Relaxed structures from a DFT study of 2H-MoS2 (P63/mmc) with As on 6.25% of the S sites (2.3×10²¹ cm⁻³); bulk layered crystal, periodic array of neutral dopants, at the undoped r2SCAN+rVV10 lattice

They can include metastable forms, forms that only their symmetry keeps from distorting, and reference structures, such as a clean host or a free molecule. Many lattices were held, and may come from another functional.

A doped cell (Mo8AsS15), relaxed in r2SCAN+rVV10 on the undoped crystal's lattice:
{"group": "P3m1", "cell": {"a": 6.346, "c": 12.436}, "sites": [["As", "1b", "1/3", "2/3", 0.3897], ["Mo", "1a", 0, 0, 0.2513], ["Mo", "1b", "1/3", "2/3", 0.7495], ["Mo", "3d", 0.3334, 0.1667, 0.7493], ["Mo", "3d", 0.5008, 0.0017, 0.2504], ["S", "1a", 0, 0, 0.6241], ["S", "1a", 0, 0, 0.8746], ["S", "1b", "1/3", "2/3", 0.1276], ["S", "3d", 0.0005, 0.5003, 0.6243], ["S", "3d", 0.3307, 0.1653, 0.1254], ["S", "3d", 0.3336, 0.1668, 0.3753], ["S", "3d", 0.5001, 0.0001, 0.8748]]}
